Relaxed structures: Ga4TeSe2S

The Se and Te atoms of Ga4TeSe2S were arranged in different patterns on the sites that they share. All patterns used one cell of 16 atoms with 6 of these sites, and the atoms and the lattice relaxed.

Ga4TeSe2S (P3m1), P3m1 order with 0% unlike pairs, relaxed in PBE+D3(BJ) (GPAW):
{"group": "P3m1", "cell": {"a": 3.819, "c": 15.862}, "sites": [["Ga", "1a", 0, 0, 0.418], ["Ga", "1a", 0, 0, 0.5719], ["Ga", "1b", "1/3", "2/3", 0.0764], ["Ga", "1b", "1/3", "2/3", 0.9214], ["S", "1a", 0, 0, 0.8585], ["Se", "1a", 0, 0, 0.1494], ["Se", "1c", "2/3", "1/3", 0.3442], ["Te", "1c", "2/3", "1/3", 0.6601]]}

Ga4TeSe2S (P3m1), P3m1 order with 25% unlike pairs, relaxed in PBE+D3(BJ) (GPAW):
{"group": "P3m1", "cell": {"a": 3.819, "c": 31.758}, "sites": [["Ga", "1a", 0, 0, 0.2154], ["Ga", "1a", 0, 0, 0.2923], ["Ga", "1a", 0, 0, 0.7159], ["Ga", "1a", 0, 0, 0.7931], ["Ga", "1b", "1/3", "2/3", 0.0337], ["Ga", "1b", "1/3", "2/3", 0.4556], ["Ga", "1b", "1/3", "2/3", 0.5327], ["Ga", "1b", "1/3", "2/3", 0.9563], ["S", "1a", 0, 0, 0.4243], ["S", "1a", 0, 0, 0.9251], ["Se", "1a", 0, 0, 0.0703], ["Se", "1c", "2/3", "1/3", 0.3289], ["Se", "1c", "2/3", "1/3", 0.679], ["Se", "1c", "2/3", "1/3", 0.8297], ["Te", "1a", 0, 0, 0.5767], ["Te", "1c", "2/3", "1/3", 0.1711]]}

Ga4TeSe2S (P3m1), P3m1 order with 12% unlike pairs, relaxed in PBE+D3(BJ) (GPAW):
{"group": "P3m1", "cell": {"a": 3.819, "c": 31.767}, "sites": [["Ga", "1a", 0, 0, 0.2116], ["Ga", "1a", 0, 0, 0.2889], ["Ga", "1a", 0, 0, 0.7123], ["Ga", "1a", 0, 0, 0.7892], ["Ga", "1b", "1/3", "2/3", 0.0409], ["Ga", "1b", "1/3", "2/3", 0.4522], ["Ga", "1b", "1/3", "2/3", 0.5292], ["Ga", "1b", "1/3", "2/3", 0.9635], ["S", "1a", 0, 0, 0.4207], ["S", "1a", 0, 0, 0.9321], ["Se", "1a", 0, 0, 0.0774], ["Se", "1c", "2/3", "1/3", 0.1748], ["Se", "1c", "2/3", "1/3", 0.3254], ["Se", "1c", "2/3", "1/3", 0.6754], ["Te", "1a", 0, 0, 0.5732], ["Te", "1c", "2/3", "1/3", 0.8332]]}
